Relaxed structures: GeSi5C2

Films of GeSi5C2 with (11-20) faces were cut to different thicknesses. Each has the bulk's composition, and bare surfaces. Indices refer to the conventional cell of the ordered crystal (R3m). The in-plane lattice was held at the bulk's, and all atoms relaxed.

GeSi5C2 (R3m), relaxed in PBEsol (Quantum ESPRESSO):
{"group": "R3m", "cell": {"a": 3.31, "c": 36.42}, "sites": [["C", "3a", 0, 0, 0.5541], ["C", "3a", 0, 0, 0.8201], ["Ge", "3a", 0, 0, 0.6089], ["Si", "3a", 0, 0, 0.073], ["Si", "3a", 0, 0, 0.1378], ["Si", "3a", 0, 0, 0.3105], ["Si", "3a", 0, 0, 0.3732], ["Si", "3a", 0, 0, 0.8723]]}

The (11-20) surface of GeSi5C2 (R3m), 4.9 Å film, relaxed in PBEsol (Quantum ESPRESSO):
24
Lattice="12.2892 -0.0452 0 -0.8708 5.667 0 0 0 16.2721" pbc="T T F"
Si 10.775 0.398 5.891
Si 0.725 1.444 5.886
Ge 1.306 5.172 6.349
Si 9.401 2.119 6.619
C 5.99 3.709 6.645
Si 4.199 3.644 6.829
C 3.176 5.174 6.768
Si 7.039 2.241 6.923
Si 9.623 0.067 8.136
Si 4.561 0.677 8.136
C 6.422 0.886 8.136
Ge 1.658 1.805 8.136
C 3.609 2.341 8.136
Si 10.204 3.786 8.136
Si 0.289 3.885 8.136
Si 6.435 4.831 8.136
Si 7.039 2.241 9.349
Si 4.199 3.644 9.443
C 3.176 5.174 9.504
C 5.99 3.709 9.627
Si 9.401 2.119 9.653
Ge 1.306 5.172 9.923
Si 10.775 0.398 10.381
Si 0.725 1.444 10.386

The (11-20) surface of GeSi5C2 (R3m), 6.5 Å film, relaxed in PBEsol (Quantum ESPRESSO):
32
Lattice="12.2892 -0.0452 0 -0.8708 5.667 0 0 0 17.9081" pbc="T T F"
Si 0.804 1.388 5.626
Si 10.965 0.233 5.927
Ge 1.352 5.233 6.334
Si 9.374 1.864 6.698
C 3.23 5.173 6.735
C 6.049 3.715 6.834
Si 7.023 2.189 6.949
Si 4.227 3.686 6.971
Si 10.193 3.955 7.509
Ge 1.613 1.879 7.945
Si 0.242 3.857 7.912
Si 4.5 0.643 8.122
C 3.593 2.366 8.128
C 6.385 0.933 8.153
Si 6.457 4.913 8.19
Si 9.633 0.135 8.388
Si 9.197 2.968 9.52
Si 6.892 2.08 9.718
Si 4.064 3.476 9.787
C 5.949 3.766 9.755
C 3.157 5.199 9.78
Si 0.677 1.024 9.996
Ge 1.177 4.713 9.963
Si 10.629 1.122 10.399
Si 4.663 0.853 10.937
Si 6.588 5.023 10.959
C 6.484 0.882 11.074
C 3.665 2.34 11.173
Si 8.939 4.698 11.21
Ge 1.787 2.399 11.574
Si 10.529 3.067 11.981
Si 0.368 4.222 12.282

The (11-20) surface of GeSi5C2 (R3m), 8.2 Å film, relaxed in PBEsol (Quantum ESPRESSO):
40
Lattice="12.2892 -0.0452 0 -0.8708 5.667 0 0 0 19.5442" pbc="T T F"
Si 10.951 0.291 5.614
Si 0.802 1.587 5.593
Ge 1.41 5.34 6.15
Si 9.337 1.864 6.373
C 3.244 5.203 6.748
C 6.044 3.692 6.787
Si 7.024 2.18 6.974
Si 4.244 3.708 6.976
Si 10.141 3.643 7.698
Si 0.26 3.909 7.683
Ge 1.668 1.948 7.87
Si 8.79 5.598 7.872
Si 4.522 0.633 8.185
C 6.431 0.922 8.247
C 3.634 2.382 8.182
Si 6.47 4.863 8.18
Si 10.62 0.822 9.772
Si 0.667 1.02 9.772
Si 6.927 2.077 9.772
Si 9.329 2.758 9.772
Si 4.071 3.502 9.772
C 6.024 3.844 9.772
Ge 1.163 4.766 9.772
C 3.167 5.261 9.772
C 6.431 0.922 11.297
Si 4.522 0.633 11.359
C 3.634 2.382 11.363
Si 6.47 4.863 11.364
Ge 1.668 1.948 11.674
Si 8.79 5.598 11.672
Si 10.141 3.643 11.846
Si 0.26 3.909 11.861
Si 7.024 2.18 12.57
Si 4.244 3.708 12.568
C 6.044 3.692 12.758
C 3.244 5.203 12.796
Si 9.337 1.864 13.171
Ge 1.41 5.34 13.394
Si 10.951 0.291 13.93
Si 0.802 1.587 13.951
